Relaxed structures: La3Pd2Ag

Films of La3Pd2Ag with (11-20) faces were cut to different thicknesses. Each has the bulk's composition, and bare surfaces. Indices refer to the conventional cell of the ordered crystal (R-3c). The in-plane lattice was held at the bulk's, and all atoms relaxed.

The (11-20) surface of La3Pd2Ag (R-3c), 3.8 Å film, relaxed in r2SCAN (doubtful: the cell's symmetry or starting geometry may have kept it from a lower structure):
12
Lattice="11.1163 -0.0555 0 -0.1922 7.9397 0 0 0 16.2031" pbc="T T F"
La 8.241 3.928 6.964
La 4.316 1.071 7.394
La 1.05 6.841 7.394
Pd 1.515 1.702 7.752
Pd 3.851 6.21 7.752
Ag 5.462 3.942 8.102
Ag -0.096 3.97 8.102
Pd 7.073 1.674 8.452
Pd 9.409 6.183 8.452
La 9.874 1.043 8.809
La 6.608 6.813 8.809
La 2.683 3.956 9.24

The (11-20) surface of La3Pd2Ag (R-3c), 3.8 Å film, relaxed in PBEsol (doubtful: the cell's symmetry or starting geometry may have kept it from a lower structure):
12
Lattice="10.9532 0.0002 0 -0.1502 7.7965 0 0 0 16.2031" pbc="T T F"
La 8.14 3.898 6.948
La 4.255 1.098 7.375
La 1.071 6.699 7.375
Pd 1.5 1.668 7.776
Pd 3.826 6.128 7.776
Ag -0.075 3.898 8.102
Ag 5.401 3.898 8.102
Pd 6.977 1.669 8.427
Pd 9.303 6.128 8.427
La 9.732 1.098 8.828
La 6.548 6.699 8.828
La 2.663 3.898 9.255

The (11-20) surface of La3Pd2Ag (R-3c), 7.7 Å film, relaxed in r2SCAN (doubtful: the cells may differ in a second way, such as a distortion that only some of them made, so their differences needn't come from the stated change):
24
Lattice="11.1163 -0.0555 0 -0.1922 7.9397 0 0 0 20.0489" pbc="T T F"
La 4.77 1.208 7.17
La 8.241 3.928 7.231
La 0.596 6.704 7.17
Ag 0.221 3.422 7.607
Ag 5.145 4.49 7.607
Pd 7.515 1.127 7.999
Pd 8.968 6.73 7.999
Pd 1.875 1.226 8.13
Pd 3.491 6.686 8.13
La 2.683 3.956 9.397
La 10.096 1.177 9.573
La 6.387 6.68 9.573
La 6.483 2.71 10.476
La 9.999 5.146 10.476
La 2.779 -0.014 10.651
Pd 3.587 2.716 11.919
Pd 1.779 5.196 11.919
Pd 9.064 2.76 12.05
Pd 7.419 5.096 12.05
Ag 5.241 0.52 12.442
Ag 0.125 7.392 12.442
La 8.337 -0.042 12.818
La 0.692 2.734 12.879
La 4.674 5.178 12.879

The (11-20) surface of La3Pd2Ag (R-3c), 7.7 Å film, relaxed in PBEsol (doubtful: the cells may differ in a second way, such as a distortion that only some of them made, so their differences needn't come from the stated change):
24
Lattice="10.9532 0.0002 0 -0.1502 7.7965 0 0 0 20.0489" pbc="T T F"
La 4.703 1.257 7.21
La 0.623 6.54 7.21
La 8.14 3.898 7.29
Ag 0.217 3.367 7.68
Ag 5.109 4.43 7.68
Pd 7.425 1.157 8.033
Pd 8.854 6.64 8.033
Pd 1.87 1.201 8.122
Pd 3.457 6.595 8.122
La 2.663 3.898 9.417
La 9.992 1.176 9.598
La 6.287 6.621 9.598
La 6.362 2.723 10.451
La 9.917 5.074 10.451
La 2.738 0 10.632
Pd 3.532 2.697 11.927
Pd 1.794 5.1 11.927
Pd 8.929 2.742 12.015
Pd 7.35 5.055 12.015
Ag 5.184 0.532 12.369
Ag 0.142 7.265 12.369
La 8.215 0 12.759
La 0.698 2.642 12.838
La 4.628 5.155 12.838

The (11-20) surface of La3Pd2Ag (R-3c), 11.5 Å film, relaxed in r2SCAN:
36
Lattice="11.1163 -0.0555 0 -0.1922 7.9397 0 0 0 23.8947" pbc="T T F"
La 8.241 3.928 6.829
La 4.219 1.27 7.156
La 1.147 6.642 7.156
Ag 0.043 3.781 7.915
Ag 5.323 4.131 7.915
Pd 1.593 1.525 8.09
Pd 7.029 1.707 8.097
Pd 9.453 6.15 8.097
Pd 3.773 6.387 8.09
La 9.935 1.034 9.1
La 6.547 6.823 9.1
La 2.683 3.956 9.763
La 2.779 -0.014 10.497
La 6.598 2.867 10.683
La 9.884 4.989 10.683
Ag 0 0 11.947
Ag 5.558 -0.028 11.947
Pd 9.476 2.244 11.873
Pd 7.007 5.612 11.873
Pd 3.918 2.272 12.022
Pd 1.448 5.64 12.022
La 1.04 2.895 13.212
La 4.326 5.017 13.212
La 8.337 -0.042 13.398
La 8.241 3.928 14.132
La 4.377 1.062 14.794
La 0.989 6.85 14.794
Pd 7.151 1.497 15.804
Pd 1.471 1.734 15.798
Pd 3.895 6.178 15.798
Pd 9.331 6.359 15.804
Ag 5.601 3.753 15.98
Ag 10.882 4.103 15.98
La 9.778 1.243 16.739
La 6.705 6.614 16.739
La 2.683 3.956 17.065

The (11-20) surface of La3Pd2Ag (R-3c), 11.5 Å film, relaxed in PBEsol:
36
Lattice="10.9532 0.0002 0 -0.1502 7.7965 0 0 0 23.8947" pbc="T T F"
La 8.14 3.898 6.894
La 4.21 1.231 7.223
La 1.117 6.565 7.223
Ag 0.044 3.755 7.97
Ag 5.282 4.042 7.97
Pd 1.586 1.518 8.137
Pd 6.99 1.641 8.102
Pd 9.29 6.155 8.102
Pd 3.741 6.279 8.137
La 9.801 1.101 9.171
La 6.479 6.695 9.171
La 2.663 3.898 9.77
La 2.738 0 10.502
La 6.523 2.826 10.686
La 9.757 4.971 10.686
Ag 0 0 11.947
Ag 5.477 0 11.947
Pd 9.333 2.275 11.888
Pd 6.947 5.522 11.888
Pd 3.856 2.275 12.007
Pd 1.47 5.522 12.007
La 1.046 2.826 13.209
La 4.28 4.971 13.209
La 8.215 0 13.393
La 8.14 3.898 14.125
La 4.324 1.101 14.724
La 1.002 6.695 14.724
Pd 7.062 1.518 15.758
Pd 1.513 1.641 15.792
Pd 3.813 6.155 15.792
Pd 9.217 6.279 15.758
Ag 5.521 3.755 15.925
Ag 10.759 4.042 15.925
La 9.686 1.232 16.671
La 6.593 6.565 16.671
La 2.663 3.898 17

The (11-20) surface of La3Pd2Ag (R-3c), 11.5 Å film, relaxed in r2SCAN+D3(BJ)-ATM:
36
Lattice="11.065 -0.0651 0 -0.1983 7.9079 0 0 0 23.8947" pbc="T T F"
La 8.2 3.905 6.833
La 4.206 1.256 7.158
La 1.129 6.619 7.158
Ag 0.036 3.774 7.932
Ag 5.299 4.102 7.932
Pd 1.583 1.524 8.097
Pd 7 1.688 8.113
Pd 9.4 6.123 8.113
Pd 3.751 6.351 8.097
La 9.887 1.021 9.114
La 6.512 6.789 9.114
La 2.667 3.938 9.766
La 2.766 -0.016 10.494
La 6.567 2.849 10.695
La 9.832 4.961 10.695
Ag 0 0 11.947
Ag 5.532 -0.033 11.947
Pd 9.428 2.227 11.877
Pd 6.971 5.584 11.877
Pd 3.896 2.259 12.018
Pd 1.438 5.616 12.018
La 1.035 2.882 13.2
La 4.299 4.993 13.2
La 8.299 -0.049 13.401
La 8.2 3.905 14.128
La 4.355 1.054 14.78
La 0.979 6.821 14.78
Pd 7.116 1.492 15.797
Pd 1.467 1.72 15.782
Pd 3.867 6.155 15.782
Pd 9.284 6.319 15.797
Ag 5.568 3.741 15.963
Ag 10.831 4.069 15.963
La 9.738 1.224 16.737
La 6.661 6.587 16.737
La 2.667 3.938 17.062
